Relaxed structures: LiInO2

Films of LiInO2 with (001) faces were cut to different thicknesses. Each has the bulk's composition, and bare surfaces. The in-plane lattice was held at the bulk's, and all atoms relaxed.

The (001) surface of LiInO2 (I41/amd), 4.6 Å film, relaxed in PBEsol (VASP):
8
Lattice="4.3392 0 0 0 4.3392 0 0 0 15.5937" pbc="T T F"
In 0 2.17 6.626
O 2.17 2.17 6.601
O 0 0 6.771
Li 2.17 0 6.867
Li 2.17 2.17 8.726
O 0 2.17 8.823
In 0 0 8.967
O 2.17 0 8.992

The (001) surface of LiInO2 (I41/amd), 7.0 Å film, relaxed in PBEsol (VASP):
12
Lattice="4.3392 0 0 0 4.3392 0 0 0 17.9108" pbc="T T F"
O 2.17 2.17 6.606
In 0 2.17 6.65
O 0 0 6.768
Li 2.17 0 6.797
O 0 2.17 8.829
In 0 0 8.955
Li 2.17 2.17 8.955
O 2.17 0 9.082
O 0 0 11.143
Li 0 2.17 11.114
In 2.17 0 11.261
O 2.17 2.17 11.304

The (001) surface of LiInO2 (I41/amd), 9.3 Å film, relaxed in PBEsol (VASP):
16
Lattice="4.3392 0 0 0 4.3392 0 0 0 20.2279" pbc="T T F"
In 0 2.17 6.615
O 2.17 2.17 6.594
O 0 0 6.748
Li 2.17 0 6.769
O 0 2.17 8.768
Li 2.17 2.17 8.752
In 0 0 8.968
O 2.17 0 9.079
O 0 0 11.149
In 2.17 0 11.26
Li 0 2.17 11.476
O 2.17 2.17 11.46
Li 0 0 13.459
O 2.17 0 13.48
O 0 2.17 13.634
In 2.17 2.17 13.613
